Computed properties of Ta2NbMoP8 (P1)

This crystal was derived from TaNbP4 (Cm; itself made from NbAs2 by substitution) by replacing 50% of the Nb by Mo in an ordered pattern.

r2SCAN: meta-GGA DFT (VASP), gave the structure
PBEsol: plane-wave DFT (VASP), relaxed for itself
MACE-MPA-0: machine-learned potential, relaxed for itself

Computing times, on virtual CPUs of a shared server
Method | k-points | One run
r2SCAN (VASP) | 7×5×5 | not given
r2SCAN (GPAW) | 7×5×5 | 4.7 min on 8 CPUs
PBEsol (VASP) | 7×5×5 | not given
SCAN (VASP) | 7×5×5 | not given
MACE-MPA-0 | n/a | under 1 s on 1 CPU
One run is the wall time to compute the 12-atom cell from scratch, at fixed geometry with those k-points, plus any analysis of its bands, orbitals and charges, which differs between methods.

The density of states is a broadened average over interpolated bands, and can be 20% or more from the value at the Fermi level itself. The formation energy's elemental references include orthorhombic P.

Property | Method and value
Formation energy (eV/atom) | PBEsol gives −0.717, MACE-MPA-0 gives −0.584
Volume per atom (Å³) | r2SCAN gives 15.68, PBEsol gives 15.28, MACE-MPA-0 gives 15.68
Bulk modulus (GPa) | MACE-MPA-0 gives 154
Density of states within 0.4 eV of E_F (states/eV per atom) | r2SCAN gives 0.25, PBEsol gives 0.27

It has no band gap in r2SCAN, and the states at the Fermi level are mainly Mo d and Ta d.

At 0 K, MACE-MPA-0 finds no imaginary vibration in a supercell of 24 atoms.

data_Ta2NbMoP8
_symmetry_space_group_name_H-M 'P1'
_symmetry_Int_Tables_number 1
_cell_length_a 4.678
_cell_length_b 6.569
_cell_length_c 6.782
_cell_angle_alpha 104.02
_cell_angle_beta 90.97
_cell_angle_gamma 110.53
loop_
_atom_site_label
_atom_site_fract_x
_atom_site_fract_y
_atom_site_fract_z
P1 0.251 0.1924 0.5234
P2 0.2607 0.6985 0.5257
P3 0.7465 0.8076 0.4708
P4 0.742 0.2993 0.4707
P5 0.295 0.8517 0.1012
P6 0.2893 0.3446 0.102
P7 0.706 0.1488 0.9044
P8 0.7085 0.6565 0.9012
Mo1 0.8827 0.0215 0.2013
Nb1 0.8793 0.5194 0.2016
Ta1 0.1179 0.9799 0.7988
Ta2 0.1211 0.4798 0.799